Crystal record: Ag2MgGeSe2Te2 (P1)

Ag2MgGeSe2Te2 was built from Ag2HgGeSe2Te2 (C2) by rearranging the Ge and Ag atoms into a pattern of space group P1, then replacing Hg by Mg.

Method
We optimised the atoms and lattice with plane-wave PBEsol in VASP. For comparison we relaxed it with the machine-learned potential PET-MAD-S 1.6.

Computing times, on virtual CPUs of a shared Intel Xeon server
Method | k-points | One run
PBEsol (VASP) | 5×5×4 | 3.9 min on 12 CPUs
r2SCAN (VASP) | 5×5×4 | 7 min on 16 CPUs
PET-MAD-S 1.6 | n/a | under 1 s on 1 CPU
One run is the wall time to compute the 16-atom cell from scratch, at fixed geometry with those k-points, plus any analysis of its bands, orbitals and charges, which differs between methods.

The density of states is a broadened average over interpolated bands, and can be 20% or more from the value at the Fermi level itself.

Structure
The crystal is triclinic (P1). Its primitive cell in POSCAR format:
Ag2MgGeSe2Te2
1.0
6.7475 -3.0137 -0.0406
4.0721 3.0579 5.5022
-2.721 -6.0755 5.5253
Ge Ag Se Te Mg
2 4 4 4 2
Direct
0.2607 0.7301 0.766
0.2649 0.2346 0.0162
0.7848 0.2271 0.2422
0.7083 0.7769 0.5201
0.7568 0.7307 0.0056
0.2788 0.2523 0.5072
0.603 0.6345 0.7618
0.1524 0.1246 0.2491
0.1329 0.6028 0.9975
0.6423 0.1272 0.4832
0.6463 0.6053 0.2659
0.1261 0.1183 0.7603
0.6358 0.1137 0.9922
0.1011 0.6348 0.5223
0.705 0.2765 0.7197
0.2592 0.7523 0.2489

Properties
Formation energy (eV/atom): PBEsol gives −0.230, PET-MAD-S 1.6 gives −0.348
Volume per atom (Å³): PBEsol gives 28.32, PET-MAD-S 1.6 gives 29.14
Bulk modulus (GPa): PET-MAD-S 1.6 gives 41
Density of states within 0.4 eV of E_F (states/eV per atom): PBEsol gives 0.38

It has no band gap in PBEsol, and the states at the Fermi level are mainly Te p, Se p and Ag d.

Stability
At 0 K, PET-MAD-S 1.6 finds no imaginary vibration at the zone centre.